Relaxed structures: B6O

Hydrostatic pressure was applied to B6O. The atoms and the lattice relaxed at each pressure.

B6O (R-3m), relaxed in r2SCAN (VASP):
{"group": "R-3m", "cell": {"a": 5.377, "c": 12.278}, "sites": [["B", "18h", 0.0168, 0.5084, 0.8071], ["B", "18h", 0.1104, 0.2208, 0.3874], ["O", "6c", 0, 0, 0.1221]]}

B6O (R-3m), relaxed in PBEsol+D3(BJ) (Quantum ESPRESSO):
{"group": "R-3m", "cell": {"a": 5.349, "c": 12.192}, "sites": [["B", "18h", 0.0175, 0.5088, 0.8069], ["B", "18h", 0.1104, 0.2208, 0.3875], ["O", "6c", 0, 0, 0.1209]]}

B6O (R-3m), relaxed in optPBE-vdW (VASP):
{"group": "R-3m", "cell": {"a": 5.405, "c": 12.331}, "sites": [["B", "18h", 0.0162, 0.5081, 0.807], ["B", "18h", 0.1104, 0.2208, 0.3872], ["O", "6c", 0, 0, 0.1218]]}

B6O (R-3m), at 2 GPa, relaxed in r2SCAN (VASP):
{"group": "R-3m", "cell": {"a": 5.364, "c": 12.234}, "sites": [["B", "18h", 0.0169, 0.5084, 0.807], ["B", "18h", 0.1104, 0.2208, 0.3874], ["O", "6c", 0, 0, 0.1217]]}

B6O (R-3m), at 2 GPa, relaxed in PBEsol (VASP):
{"group": "R-3m", "cell": {"a": 5.357, "c": 12.216}, "sites": [["B", "18h", 0.0174, 0.5087, 0.8069], ["B", "18h", 0.1104, 0.2208, 0.3874], ["O", "6c", 0, 0, 0.1214]]}

B6O (R-3m), at 2 GPa, relaxed in PBEsol+D3(BJ) (Quantum ESPRESSO):
{"group": "R-3m", "cell": {"a": 5.337, "c": 12.148}, "sites": [["B", "18h", 0.0176, 0.5088, 0.8068], ["B", "18h", 0.1104, 0.2208, 0.3874], ["O", "6c", 0, 0, 0.1205]]}

B6O (R-3m), at 2 GPa, relaxed in optPBE-vdW (VASP):
{"group": "R-3m", "cell": {"a": 5.391, "c": 12.285}, "sites": [["B", "18h", 0.0163, 0.5082, 0.8069], ["B", "18h", 0.1104, 0.2208, 0.3871], ["O", "6c", 0, 0, 0.1214]]}

B6O (R-3m), at 4 GPa, relaxed in r2SCAN (VASP):
{"group": "R-3m", "cell": {"a": 5.352, "c": 12.191}, "sites": [["B", "18h", 0.017, 0.5085, 0.8069], ["B", "18h", 0.1104, 0.2208, 0.3873], ["O", "6c", 0, 0, 0.1214]]}

B6O (R-3m), at 4 GPa, relaxed in PBEsol (VASP):
{"group": "R-3m", "cell": {"a": 5.345, "c": 12.172}, "sites": [["B", "18h", 0.0175, 0.5087, 0.8069], ["B", "18h", 0.1104, 0.2208, 0.3874], ["O", "6c", 0, 0, 0.121]]}

B6O (R-3m), at 4 GPa, relaxed in PBEsol+D3(BJ) (Quantum ESPRESSO):
{"group": "R-3m", "cell": {"a": 5.324, "c": 12.105}, "sites": [["B", "18h", 0.0177, 0.5089, 0.8067], ["B", "18h", 0.1104, 0.2208, 0.3874], ["O", "6c", 0, 0, 0.1201]]}

B6O (R-3m), at 4 GPa, relaxed in optPBE-vdW (VASP):
{"group": "R-3m", "cell": {"a": 5.378, "c": 12.24}, "sites": [["B", "18h", 0.0164, 0.5082, 0.8068], ["B", "18h", 0.1104, 0.2208, 0.3871], ["O", "6c", 0, 0, 0.121]]}

B6O (R-3m), at 6 GPa, relaxed in r2SCAN (VASP):
{"group": "R-3m", "cell": {"a": 5.34, "c": 12.15}, "sites": [["B", "18h", 0.017, 0.5085, 0.8068], ["B", "18h", 0.1104, 0.2208, 0.3873], ["O", "6c", 0, 0, 0.121]]}

B6O (R-3m), at 6 GPa, relaxed in PBEsol (VASP):
{"group": "R-3m", "cell": {"a": 5.332, "c": 12.13}, "sites": [["B", "18h", 0.0176, 0.5088, 0.8068], ["B", "18h", 0.1104, 0.2208, 0.3874], ["O", "6c", 0, 0, 0.1206]]}

B6O (R-3m), at 6 GPa, relaxed in PBEsol+D3(BJ) (Quantum ESPRESSO):
{"group": "R-3m", "cell": {"a": 5.312, "c": 12.064}, "sites": [["B", "18h", 0.0178, 0.5089, 0.8067], ["B", "18h", 0.1104, 0.2208, 0.3873], ["O", "6c", 0, 0, 0.1197]]}

B6O (R-3m), at 6 GPa, relaxed in optPBE-vdW (VASP):
{"group": "R-3m", "cell": {"a": 5.365, "c": 12.196}, "sites": [["B", "18h", 0.0165, 0.5083, 0.8068], ["B", "18h", 0.1104, 0.2208, 0.3871], ["O", "6c", 0, 0, 0.1206]]}
